Cd3Sb2 (Pn-3m)

Cd3Sb2 was derived from Cd3As2 (Pn-3m) by replacing As by Sb.

Structure relaxed by PBEsol in the program GPAW. Relaxed separately: the machine-learned potential PET-OMAD-S.

Computing times, on virtual CPUs of a shared server
Method | k-points | One run
PBEsol (GPAW) | 5×5×5 | 4.1 min on 2 CPUs
rSCAN (VASP) | 5×5×5 | not given
PET-OMAD-S | n/a | under 1 s on 1 CPU
One run is the wall time to compute the 10-atom cell from scratch, at fixed geometry with those k-points, plus any analysis of its bands, orbitals and charges, which differs between methods.

A machine-learned potential finds that this structure, once disturbed, distorts and gains at least 91 meV per atom.

The crystal is cubic (Pn-3m). Its primitive cell in extended XYZ format, in Å:
10
Lattice="6.6804 0 0 0 6.6804 0 0 0 6.6804" pbc="T T T"
Sb 1.67 5.01 5.01
Sb 5.01 5.01 1.67
Sb 5.01 1.67 5.01
Sb 1.67 1.67 1.67
Cd 3.34 0 3.34
Cd 3.34 3.34 0
Cd 0 3.34 0
Cd 0 0 3.34
Cd 3.34 0 0
Cd 0 3.34 3.34

Property | Method and value
Formation energy (eV/atom) | PBEsol gives 0.153, PET-OMAD-S gives 0.149
Volume per atom (Å³) | PBEsol gives 29.81, PET-OMAD-S gives 30.03
Bulk modulus (GPa) | PET-OMAD-S gives 44
Highest TO phonon at Γ (cm⁻¹) | PBEsol gives 133, PET-OMAD-S gives 137

It has no band gap in PBEsol. Local-orbital PBEsol in the program SIESTA disagrees on the formation energy, giving 0.277 eV/atom.

At 0 K, PBEsol finds it unstable, with imaginary vibration at the zone centre (down to 40i cm⁻¹). In PBEsol it is unstable against its elements.